Orthorhombic Cs3KP2O6F2 from first principles

Cs3KP2O6F2 was derived from K2PO3F (Pnma) by replacing 75% of the K by Cs in an ordered pattern.

How was it computed?
We optimised the atoms and lattice with plane-wave r2SCAN in VASP, keeping the symmetry. We then ran the hybrid HSE06@PBE (GPAW) on the result. For comparison we relaxed it with PBEsol (VASP).

Computing times, on virtual CPUs of a shared Intel Xeon server
Method | k-points | One run
r2SCAN (VASP) | 3×3×2 | not given
PBEsol (VASP) | 3×3×2 | not given
LAK (VASP) | 3×3×2 | not given
HSE06@PBE (GPAW) | 2×2×1 | 3.6 min on 8 CPUs
One run is the wall time to compute the 28-atom cell from scratch, at fixed geometry with those k-points, plus any analysis of its bands, orbitals and charges, which differs between methods.

The formation energy's elemental references include orthorhombic P.

What does the calculation predict?
Band gap (eV): r2SCAN gives 5.38, HSE06@PBE gives 6.46, PBEsol gives 4.68
Formation energy (eV/atom): r2SCAN gives −2.636, PBEsol gives −2.478
Volume per atom (Å³): r2SCAN gives 19.58, PBEsol gives 19.27
Harmonic-mean electron mass (m_e): r2SCAN gives 0.460, PBEsol gives 0.447

In r2SCAN the gap is direct; the valence edge is mainly O p; the conduction edge is mainly O s and Cs s.

What is known of its stability?
At 0 K, the machine-learned potential SevenNet-0 finds no imaginary vibration in a supercell of 56 atoms. Its r2SCAN energy of mixing from K2PO3F and Cs2PO3F in the Pnma structure is +5 meV/atom.

Where are the atoms?
Orthorhombic, Pmn21 (No. 31), with a = 6.217 Å, b = 8.126 Å, c = 10.851 Å
O 2a (0, 0.550, 0.9573), 2a (0, 0.007, 0.5545), 4b (0.205, 0.503, 0.1571), 4b (0.205, 0.056, 0.3545)
F 2a (0, 0.799, 0.3863), 2a (0, 0.278, 0.0599)
P 2a (0, 0.999, 0.4156), 2a (0, 0.478, 0.0855)
K 2a (0, 0.748, 0.7309)
Cs 2a (0, 0.246, 0.7809), 2a (0, 0.916, 0.0868), 2a (0, 0.427, 0.4192)